Relaxed structures: Ti5Hf2C2N5

One point defect at a time was put into Ti5Hf2C2N5: Hf-on-Ti antisite (site 1 of 3); Ti vacancy (site 2 of 3); Hf vacancy. The perfect cell has 42 atoms. Its lattice was held, and the atoms relaxed.

Ti5Hf2C2N5 (C2/m), relaxed in r2SCAN:
{"group": "C2/m", "cell": {"a": 13.425, "b": 3.094, "c": 7.534, "beta": 111.83}, "sites": [["C", "4i", 0.0697, 0, 0.7089], ["Hf", "4i", 0.1391, 0.5, 0.9286], ["N", "2b", 0, 0.5, 0], ["N", "4i", 0.1445, 0.5, 0.428], ["N", "4i", 0.2146, 0, 0.153], ["Ti", "2d", 0, 0.5, 0.5], ["Ti", "4i", 0.0735, 0, 0.2319], ["Ti", "4i", 0.2086, 0, 0.6331]]}

Ti5Hf2C2N5 (C2/m), relaxed in PBEsol:
{"group": "C2/m", "cell": {"a": 13.338, "b": 3.071, "c": 7.483, "beta": 111.87}, "sites": [["C", "4i", 0.0696, 0, 0.7076], ["Hf", "4i", 0.1397, 0.5, 0.9287], ["N", "2b", 0, 0.5, 0], ["N", "4i", 0.144, 0.5, 0.4278], ["N", "4i", 0.2147, 0, 0.1547], ["Ti", "2d", 0, 0.5, 0.5], ["Ti", "4i", 0.0732, 0, 0.2295], ["Ti", "4i", 0.2096, 0, 0.6333]]}

A neutral Hf-on-Ti antisite (site 1 of 3) in Ti5Hf2C2N5 (C2/m), 42-atom cell, relaxed in r2SCAN:
42
Lattice="-2.8137 0 6.9889 -6.7125 -4.6412 -0.012 6.7125 -4.6412 0.012" pbc="T T T"
N 0.004 -1.547 0.006
Hf -2.092 -7.743 0.492
Hf -2.092 -4.634 0.492
Hf -2.069 -1.547 0.504
N 2.484 -6.188 1.055
N -4.264 -4.643 1.061
N 2.449 -3.092 1.073
Hf 0.357 -6.188 1.582
Ti -6.381 -4.675 1.61
Ti 0.332 -3.061 1.622
C -1.8 -6.188 2.033
C 4.957 -4.642 2.048
C -1.756 -3.094 2.036
Ti -3.847 -6.188 2.558
Ti 2.898 -4.626 2.586
Ti -3.815 -3.11 2.574
N 0.75 -7.763 3.016
N 0.75 -4.613 3.016
N 0.728 -1.547 3.004
Ti -1.427 -7.744 3.502
Ti -1.427 -4.632 3.502
Ti -1.415 -1.547 3.5
N -3.552 -7.735 3.995
N -3.552 -4.642 3.995
N -3.546 -1.547 3.996
Ti -5.69 -4.653 4.416
Ti 1.022 -3.082 4.428
Ti 1.038 -6.188 4.471
C -1.055 -6.188 4.949
C -7.771 -4.645 4.939
C -1.059 -3.09 4.951
Ti -3.15 -6.188 5.353
Ti 3.564 -4.64 5.393
Ti -3.148 -3.096 5.381
N -5.264 -6.188 5.921
N 1.449 -4.644 5.926
N -5.263 -3.091 5.914
Hf -0.731 -7.746 6.466
Hf -0.731 -4.63 6.466
Hf -0.746 -1.547 6.487
N -2.817 -7.753 6.97
N -2.817 -4.623 6.97

A neutral Hf-on-Ti antisite (site 1 of 3) in Ti5Hf2C2N5 (C2/m), 42-atom cell, relaxed in PBEsol:
42
Lattice="-2.7978 0 6.9405 -6.669 -4.6067 -0.0097 6.669 -4.6067 0.0097" pbc="T T T"
N 0.006 -1.536 0.004
Hf -2.085 -7.685 0.489
Hf -2.085 -4.599 0.489
Hf -2.061 -1.536 0.497
N 2.471 -6.142 1.059
N -4.241 -4.608 1.067
N 2.428 -3.07 1.077
Hf 0.352 -6.142 1.561
Ti -6.336 -4.637 1.585
Ti 0.333 -3.04 1.595
C -1.796 -6.142 2.031
C 4.923 -4.608 2.04
C -1.746 -3.07 2.031
Ti -3.838 -6.142 2.541
Ti 2.865 -4.594 2.563
Ti -3.804 -3.084 2.553
N 0.738 -7.709 2.998
N 0.738 -4.575 2.998
N 0.716 -1.536 2.981
Ti -1.419 -7.686 3.477
Ti -1.419 -4.599 3.477
Ti -1.406 -1.536 3.474
N -3.525 -7.678 3.97
N -3.525 -4.607 3.97
N -3.519 -1.536 3.969
Ti 1.041 -6.142 4.436
Ti -5.642 -4.618 4.39
Ti 1.027 -3.06 4.4
C -1.049 -6.142 4.906
C -7.721 -4.611 4.899
C -1.052 -3.067 4.908
Ti -3.136 -6.142 5.332
Ti 3.537 -4.606 5.367
Ti -3.132 -3.071 5.357
N -5.229 -6.142 5.87
N 1.442 -4.609 5.871
N -5.227 -3.069 5.862
Hf -0.721 -7.688 6.425
Hf -0.721 -4.597 6.425
Hf -0.735 -1.536 6.443
N -2.802 -7.702 6.917
N -2.802 -4.582 6.917

A neutral Ti vacancy (site 2 of 3) in Ti5Hf2C2N5 (C2/m), 42-atom cell, relaxed in r2SCAN:
41
Lattice="-2.8137 0 6.9889 -6.7125 -4.6412 -0.012 6.7125 -4.6412 0.012" pbc="T T T"
N 0.006 -4.641 0.039
Hf -2.084 -7.749 0.524
Hf -2.092 -4.641 0.53
Hf -2.084 -1.533 0.524
N 2.432 -6.273 1.015
N -4.265 -4.641 1.037
N 2.432 -3.01 1.015
Ti 0.384 -6.144 1.64
Ti -6.327 -4.641 1.596
Ti 0.384 -3.138 1.64
C -1.759 -6.196 2.041
C 5.086 -4.641 2.019
C -1.759 -3.086 2.041
Ti -3.865 -6.261 2.555
Ti -3.865 -3.021 2.555
N 0.738 -7.728 2.992
N 0.659 -4.641 3.02
N 0.738 -1.555 2.992
Ti -1.43 -7.74 3.473
Ti -1.472 -4.641 3.531
Ti -1.43 -1.542 3.473
N -3.55 -4.641 4.002
N -3.533 -7.663 4.054
N -3.533 -1.619 4.054
Ti 1.056 -6.137 4.404
Ti -5.637 -4.641 4.412
Ti 1.056 -3.145 4.404
C -7.794 -4.641 4.895
C -1.062 -6.182 4.958
C -1.062 -3.101 4.958
Ti 3.507 -4.641 5.262
Ti -3.148 -6.153 5.43
Ti -3.148 -3.129 5.43
N -5.262 -6.178 5.923
N 1.452 -4.641 5.92
N -5.262 -3.104 5.923
Hf -0.755 -7.744 6.452
Hf -0.755 -1.538 6.452
Hf -0.717 -4.641 6.561
N -2.82 -7.737 6.972
N -2.82 -1.545 6.972

A neutral Ti vacancy (site 2 of 3) in Ti5Hf2C2N5 (C2/m), 42-atom cell, relaxed in PBEsol:
41
Lattice="-2.7978 0 6.9405 -6.669 -4.6067 -0.0097 6.669 -4.6067 0.0097" pbc="T T T"
N 0.006 -4.607 0.037
Hf -2.079 -7.691 0.518
Hf -2.083 -4.607 0.521
Hf -2.079 -1.523 0.518
N 2.414 -6.22 1.024
N -4.241 -4.607 1.045
N 2.414 -2.994 1.024
Ti 0.38 -6.101 1.614
Ti -6.289 -4.607 1.574
Ti 0.38 -3.112 1.614
C -1.749 -6.148 2.035
C 5.037 -4.607 2.016
C -1.749 -3.065 2.035
Ti -3.849 -6.207 2.537
Ti -3.849 -3.007 2.537
N 0.726 -7.67 2.97
N 0.658 -4.607 2.994
N 0.726 -1.544 2.97
Ti -1.42 -7.681 3.451
Ti -1.46 -4.607 3.504
Ti -1.42 -1.532 3.451
N -3.509 -7.614 4.019
N -3.524 -4.607 3.975
N -3.509 -1.6 4.019
Ti 1.055 -6.097 4.375
Ti -5.597 -4.607 4.383
Ti 1.055 -3.117 4.375
C -1.054 -6.136 4.916
C -7.742 -4.607 4.859
C -1.054 -3.077 4.916
Ti 3.484 -4.607 5.242
Ti -3.131 -6.109 5.404
Ti -3.131 -3.105 5.404
N -5.228 -6.136 5.872
N 1.445 -4.607 5.868
N -5.228 -3.078 5.872
Hf -0.744 -7.688 6.409
Hf -0.744 -1.525 6.409
Hf -0.71 -4.607 6.513
N -2.804 -7.682 6.926
N -2.804 -1.531 6.926

A neutral Hf vacancy in Ti5Hf2C2N5 (C2/m), 42-atom cell, relaxed in r2SCAN:
41
Lattice="-2.8137 0 6.9889 -6.7125 -4.6412 -0.012 6.7125 -4.6412 0.012" pbc="T T T"
N -0.051 -4.641 0.015
Hf -2.132 -7.763 0.443
Hf -2.132 -1.519 0.443
Hf -2.137 -4.641 0.528
N -4.284 -4.641 1.078
N 2.459 -6.245 1.155
N 2.459 -3.037 1.155
Ti 0.363 -6.126 1.534
Ti 0.363 -3.157 1.534
Ti -6.362 -4.641 1.58
C -1.76 -6.199 2.024
C 4.95 -4.641 2.025
C -1.76 -3.084 2.024
Ti 2.823 -4.641 2.455
Ti -3.842 -6.196 2.601
Ti -3.842 -3.086 2.601
N 0.725 -7.736 2.997
N 0.727 -4.641 2.986
N 0.725 -1.547 2.997
Ti -1.4 -7.74 3.463
Ti -1.384 -4.641 3.539
Ti -1.4 -1.542 3.463
N -3.527 -7.732 3.993
N -3.519 -4.641 4.029
N -3.527 -1.551 3.993
Ti 0.992 -6.148 4.456
Ti -5.7 -4.641 4.463
Ti 0.992 -3.135 4.456
C -1.051 -6.194 4.931
C -7.764 -4.641 4.949
C -1.051 -3.089 4.931
Ti 3.581 -4.641 5.331
Ti -3.066 -6.109 5.459
Ti -3.066 -3.173 5.459
N -5.285 -6.188 5.916
N 1.548 -4.641 5.873
N -5.285 -3.094 5.916
Hf -0.751 -7.658 6.499
Hf -0.751 -1.624 6.499
N -2.82 -7.72 6.986
N -2.82 -1.563 6.986

A neutral Hf vacancy in Ti5Hf2C2N5 (C2/m), 42-atom cell, relaxed in PBEsol:
41
Lattice="-2.7978 0 6.9405 -6.669 -4.6067 -0.0097 6.669 -4.6067 0.0097" pbc="T T T"
N -0.033 -4.607 0.014
Hf -2.126 -7.705 0.444
Hf -2.126 -1.508 0.444
Hf -2.122 -4.607 0.518
N 2.437 -6.188 1.143
N -4.257 -4.607 1.079
N 2.437 -3.025 1.143
Ti 0.362 -6.085 1.515
Ti 0.362 -3.129 1.515
Ti -6.323 -4.607 1.56
C -1.749 -6.152 2.017
C 4.916 -4.607 2.023
C -1.749 -3.062 2.017
Ti 2.797 -4.607 2.45
Ti -3.829 -6.144 2.581
Ti -3.829 -3.069 2.581
N 0.715 -7.677 2.973
N 0.716 -4.607 2.964
N 0.715 -1.537 2.973
Ti -1.391 -7.681 3.444
Ti -1.391 -1.533 3.444
Ti -1.377 -4.607 3.507
N -3.504 -7.674 3.968
N -3.494 -4.607 3.999
N -3.504 -1.539 3.968
Ti 1 -6.105 4.423
Ti -5.65 -4.607 4.431
Ti 1 -3.109 4.423
C -1.043 -6.137 4.9
C -7.713 -4.607 4.91
C -1.043 -3.077 4.9
Ti 3.557 -4.607 5.315
Ti -3.061 -6.073 5.424
Ti -3.061 -3.14 5.424
N 1.522 -4.607 5.828
N -5.244 -6.142 5.864
N -5.244 -3.071 5.864
Hf -0.74 -7.607 6.454
Hf -0.74 -1.606 6.454
N -2.806 -7.667 6.937
N -2.806 -1.546 6.937
